Relaxed structures: Nb2AlW12

Shear strain was applied to Nb2AlW12 between [110] and [001]. The strain is the decrease of the right angle between them, in hundredths of a radian. Only the atoms relaxed in the strained cells.

Nb2AlW12 (I4/m), +1.5% shear strain between [110] and [001], relaxed in r2SCAN:
{"group": "P-1", "cell": {"a": 6.869, "b": 6.921, "c": 6.921, "alpha": 93.33, "beta": 117.84, "gamma": 117.84}, "sites": [["Al", "1a", 0, 0, 0], ["Nb", "2i", 0.0003, 0.3299, 0.3298], ["W", "2i", 0.1977, 0.803, 0.3942], ["W", "2i", 0.2013, 0.47, 0.0632], ["W", "2i", 0.2021, 0.1379, 0.7313], ["W", "2i", 0.4062, 0.2683, 0.4701], ["W", "2i", 0.4071, 0.9364, 0.138], ["W", "2i", 0.4088, 0.6056, 0.8033]]}

Nb2AlW12 (I4/m), +1.5% shear strain between [110] and [001], relaxed in PBEsol:
{"group": "P-1", "cell": {"a": 6.834, "b": 6.885, "c": 6.885, "alpha": 93.36, "beta": 117.82, "gamma": 117.82}, "sites": [["Al", "1g", 0, 0.5, 0.5], ["Nb", "2i", 0.0001, 0.8299, 0.8299], ["W", "2i", 0.1976, 0.895, 0.3023], ["W", "2i", 0.2014, 0.5636, 0.97], ["W", "2i", 0.2017, 0.2313, 0.6375], ["W", "2i", 0.4061, 0.97, 0.7685], ["W", "2i", 0.4065, 0.6376, 0.4361], ["W", "2i", 0.4073, 0.3025, 0.1049]]}

Nb2AlW12 (I4/m), +1.5% shear strain between [110] and [001], relaxed in HSE06:
{"group": "P-1", "cell": {"a": 6.856, "b": 6.908, "c": 6.908, "alpha": 93.3, "beta": 117.86, "gamma": 117.86}, "sites": [["Al", "1a", 0, 0, 0], ["Nb", "2i", 0.0006, 0.33, 0.3298], ["W", "2i", 0.1974, 0.803, 0.3938], ["W", "2i", 0.201, 0.4699, 0.0629], ["W", "2i", 0.2025, 0.1381, 0.7312], ["W", "2i", 0.4062, 0.2684, 0.4701], ["W", "2i", 0.4076, 0.9365, 0.1383], ["W", "2i", 0.4091, 0.606, 0.8034]]}

Nb2AlW12 (I4/m), +3% shear strain between [110] and [001], relaxed in r2SCAN:
{"group": "P-1", "cell": {"a": 6.818, "b": 6.922, "c": 6.922, "alpha": 93.32, "beta": 117.58, "gamma": 117.58}, "sites": [["Al", "1a", 0, 0, 0], ["Nb", "2i", 0.0005, 0.3301, 0.33], ["W", "2i", 0.1977, 0.8028, 0.394], ["W", "2i", 0.2009, 0.4696, 0.0628], ["W", "2i", 0.2025, 0.1378, 0.7313], ["W", "2i", 0.4058, 0.268, 0.4698], ["W", "2i", 0.4073, 0.9364, 0.138], ["W", "2i", 0.4087, 0.6056, 0.8033]]}

Nb2AlW12 (I4/m), +3% shear strain between [110] and [001], relaxed in PBEsol:
{"group": "P-1", "cell": {"a": 6.782, "b": 6.886, "c": 6.886, "alpha": 93.36, "beta": 117.56, "gamma": 117.56}, "sites": [["Al", "1g", 0, 0.5, 0.5], ["Nb", "2i", 0.0002, 0.8299, 0.83], ["W", "2i", 0.1976, 0.8949, 0.3021], ["W", "2i", 0.2012, 0.5633, 0.9698], ["W", "2i", 0.202, 0.2313, 0.6374], ["W", "2i", 0.4058, 0.9698, 0.7682], ["W", "2i", 0.4067, 0.6376, 0.4361], ["W", "2i", 0.4073, 0.3026, 0.1049]]}

Nb2AlW12 (I4/m), +3% shear strain between [110] and [001], relaxed in HSE06:
{"group": "P-1", "cell": {"a": 6.804, "b": 6.908, "c": 6.908, "alpha": 93.29, "beta": 117.6, "gamma": 117.6}, "sites": [["Al", "1g", 0, 0.5, 0.5], ["Nb", "2i", 0.001, 0.8301, 0.8303], ["W", "2i", 0.1974, 0.8935, 0.3027], ["W", "2i", 0.2004, 0.5623, 0.9694], ["W", "2i", 0.203, 0.2312, 0.638], ["W", "2i", 0.4057, 0.9698, 0.7681], ["W", "2i", 0.408, 0.6383, 0.4366], ["W", "2i", 0.4091, 0.3035, 0.1061]]}

Nb2AlW12 (I4/m), +4.5% shear strain between [110] and [001], relaxed in r2SCAN:
{"group": "P-1", "cell": {"a": 6.766, "b": 6.922, "c": 6.922, "alpha": 93.31, "beta": 117.32, "gamma": 117.32}, "sites": [["Al", "1a", 0, 0, 0], ["Nb", "2i", 0.0007, 0.3302, 0.3301], ["W", "2i", 0.1977, 0.8025, 0.3939], ["W", "2i", 0.2006, 0.4693, 0.0625], ["W", "2i", 0.2028, 0.1377, 0.7313], ["W", "2i", 0.4055, 0.2678, 0.4697], ["W", "2i", 0.4073, 0.9364, 0.1378], ["W", "2i", 0.4086, 0.6056, 0.8034]]}

Nb2AlW12 (I4/m), +4.5% shear strain between [110] and [001], relaxed in PBEsol:
{"group": "P-1", "cell": {"a": 6.731, "b": 6.886, "c": 6.886, "alpha": 93.35, "beta": 117.3, "gamma": 117.3}, "sites": [["Al", "1g", 0, 0.5, 0.5], ["Nb", "2i", 0.0002, 0.83, 0.8301], ["W", "2i", 0.1977, 0.8948, 0.3019], ["W", "2i", 0.201, 0.5631, 0.9696], ["W", "2i", 0.2022, 0.2313, 0.6374], ["W", "2i", 0.4055, 0.9697, 0.768], ["W", "2i", 0.4067, 0.6374, 0.4361], ["W", "2i", 0.4072, 0.3026, 0.1049]]}

Nb2AlW12 (I4/m), +4.5% shear strain between [110] and [001], relaxed in HSE06:
{"group": "P-1", "cell": {"a": 6.753, "b": 6.909, "c": 6.909, "alpha": 93.28, "beta": 117.34, "gamma": 117.34}, "sites": [["Al", "1a", 0, 0, 0], ["Nb", "2i", 0.0012, 0.3305, 0.3303], ["W", "2i", 0.1975, 0.8024, 0.3934], ["W", "2i", 0.2, 0.4689, 0.0618], ["W", "2i", 0.2033, 0.1378, 0.7311], ["W", "2i", 0.4053, 0.2678, 0.4696], ["W", "2i", 0.4081, 0.9365, 0.1382], ["W", "2i", 0.409, 0.6061, 0.8036]]}
